Relaxed structures: Pb2Sn2Se3S

Hydrostatic pressure was applied to Pb2Sn2Se3S. The atoms and the lattice relaxed at each pressure.

Pb2Sn2Se3S (I4/mmm), unstable to distortion according to a learned potential, relaxed in r2SCAN (our DFT code):
{"group": "I4/mmm", "cell": {"a": 6.051, "c": 12.125}, "sites": [["Pb", "4c", 0, 0.5, 0], ["S", "2b", 0, 0, 0.5], ["Se", "2a", 0, 0, 0], ["Se", "4d", 0, 0.5, 0.25], ["Sn", "4e", 0, 0, 0.2567]]}

Pb2Sn2Se3S (I4/mmm), unstable to distortion according to a learned potential, relaxed in PBE (our DFT code):
{"group": "I4/mmm", "cell": {"a": 6.09, "c": 12.205}, "sites": [["Pb", "4c", 0, 0.5, 0], ["S", "2b", 0, 0, 0.5], ["Se", "2a", 0, 0, 0], ["Se", "4d", 0, 0.5, 0.25], ["Sn", "4e", 0, 0, 0.2569]]}

Pb2Sn2Se3S (I4/mmm), unstable to distortion according to a learned potential, relaxed in r2SCAN+rVV10 (VASP):
{"group": "I4/mmm", "cell": {"a": 6.023, "c": 12.067}, "sites": [["Pb", "4c", 0, 0.5, 0], ["S", "2b", 0, 0, 0.5], ["Se", "2a", 0, 0, 0], ["Se", "4d", 0, 0.5, 0.25], ["Sn", "4e", 0, 0, 0.2566]]}

Pb2Sn2Se3S (I4/mmm), at 0.5 GPa, relaxed in r2SCAN (our DFT code):
{"group": "I4/mmm", "cell": {"a": 6.032, "c": 12.087}, "sites": [["Pb", "4c", 0, 0.5, 0], ["S", "2b", 0, 0, 0.5], ["Se", "2a", 0, 0, 0], ["Se", "4d", 0, 0.5, 0.25], ["Sn", "4e", 0, 0, 0.2567]]}

Pb2Sn2Se3S (I4/mmm), at 0.5 GPa, relaxed in LDA (GPAW):
{"group": "I4/mmm", "cell": {"a": 5.898, "c": 11.822}, "sites": [["Pb", "4c", 0, 0.5, 0], ["S", "2b", 0, 0, 0.5], ["Se", "2a", 0, 0, 0], ["Se", "4d", 0, 0.5, 0.25], ["Sn", "4e", 0, 0, 0.2564]]}

Pb2Sn2Se3S (I4/mmm), at 0.5 GPa, relaxed in PBE (our DFT code):
{"group": "I4/mmm", "cell": {"a": 6.069, "c": 12.165}, "sites": [["Pb", "4c", 0, 0.5, 0], ["S", "2b", 0, 0, 0.5], ["Se", "2a", 0, 0, 0], ["Se", "4d", 0, 0.5, 0.25], ["Sn", "4e", 0, 0, 0.2568]]}

Pb2Sn2Se3S (I4/mmm), at 1 GPa, relaxed in r2SCAN (our DFT code):
{"group": "I4/mmm", "cell": {"a": 6.015, "c": 12.052}, "sites": [["Pb", "4c", 0, 0.5, 0], ["S", "2b", 0, 0, 0.5], ["Se", "2a", 0, 0, 0], ["Se", "4d", 0, 0.5, 0.25], ["Sn", "4e", 0, 0, 0.2566]]}

Pb2Sn2Se3S (I4/mmm), at 1 GPa, relaxed in LDA (GPAW):
{"group": "I4/mmm", "cell": {"a": 5.883, "c": 11.791}, "sites": [["Pb", "4c", 0, 0.5, 0], ["S", "2b", 0, 0, 0.5], ["Se", "2a", 0, 0, 0], ["Se", "4d", 0, 0.5, 0.25], ["Sn", "4e", 0, 0, 0.2564]]}

Pb2Sn2Se3S (I4/mmm), at 1 GPa, relaxed in PBE (our DFT code):
{"group": "I4/mmm", "cell": {"a": 6.05, "c": 12.126}, "sites": [["Pb", "4c", 0, 0.5, 0], ["S", "2b", 0, 0, 0.5], ["Se", "2a", 0, 0, 0], ["Se", "4d", 0, 0.5, 0.25], ["Sn", "4e", 0, 0, 0.2567]]}

Pb2Sn2Se3S (I4/mmm), at 1.5 GPa, relaxed in r2SCAN (our DFT code):
{"group": "I4/mmm", "cell": {"a": 5.998, "c": 12.017}, "sites": [["Pb", "4c", 0, 0.5, 0], ["S", "2b", 0, 0, 0.5], ["Se", "2a", 0, 0, 0], ["Se", "4d", 0, 0.5, 0.25], ["Sn", "4e", 0, 0, 0.2566]]}

Pb2Sn2Se3S (I4/mmm), at 1.5 GPa, relaxed in LDA (GPAW):
{"group": "I4/mmm", "cell": {"a": 5.869, "c": 11.761}, "sites": [["Pb", "4c", 0, 0.5, 0], ["S", "2b", 0, 0, 0.5], ["Se", "2a", 0, 0, 0], ["Se", "4d", 0, 0.5, 0.25], ["Sn", "4e", 0, 0, 0.2563]]}

Pb2Sn2Se3S (I4/mmm), at 1.5 GPa, relaxed in PBE (our DFT code):
{"group": "I4/mmm", "cell": {"a": 6.032, "c": 12.088}, "sites": [["Pb", "4c", 0, 0.5, 0], ["S", "2b", 0, 0, 0.5], ["Se", "2a", 0, 0, 0], ["Se", "4d", 0, 0.5, 0.25], ["Sn", "4e", 0, 0, 0.2567]]}

Pb2Sn2Se3S (I4/mmm), at 2 GPa, relaxed in r2SCAN (our DFT code):
{"group": "I4/mmm", "cell": {"a": 5.982, "c": 11.984}, "sites": [["Pb", "4c", 0, 0.5, 0], ["S", "2b", 0, 0, 0.5], ["Se", "2a", 0, 0, 0], ["Se", "4d", 0, 0.5, 0.25], ["Sn", "4e", 0, 0, 0.2565]]}

Pb2Sn2Se3S (I4/mmm), at 2 GPa, relaxed in LDA (GPAW):
{"group": "I4/mmm", "cell": {"a": 5.854, "c": 11.732}, "sites": [["Pb", "4c", 0, 0.5, 0], ["S", "2b", 0, 0, 0.5], ["Se", "2a", 0, 0, 0], ["Se", "4d", 0, 0.5, 0.25], ["Sn", "4e", 0, 0, 0.2563]]}

Pb2Sn2Se3S (I4/mmm), at 2 GPa, relaxed in PBE (our DFT code):
{"group": "I4/mmm", "cell": {"a": 6.014, "c": 12.052}, "sites": [["Pb", "4c", 0, 0.5, 0], ["S", "2b", 0, 0, 0.5], ["Se", "2a", 0, 0, 0], ["Se", "4d", 0, 0.5, 0.25], ["Sn", "4e", 0, 0, 0.2566]]}

Pb2Sn2Se3S (I4/mmm), at 2 GPa, relaxed in r2SCAN+rVV10 (VASP):
{"group": "I4/mmm", "cell": {"a": 5.957, "c": 11.934}, "sites": [["Pb", "4c", 0, 0.5, 0], ["S", "2b", 0, 0, 0.5], ["Se", "2a", 0, 0, 0], ["Se", "4d", 0, 0.5, 0.25], ["Sn", "4e", 0, 0, 0.2564]]}
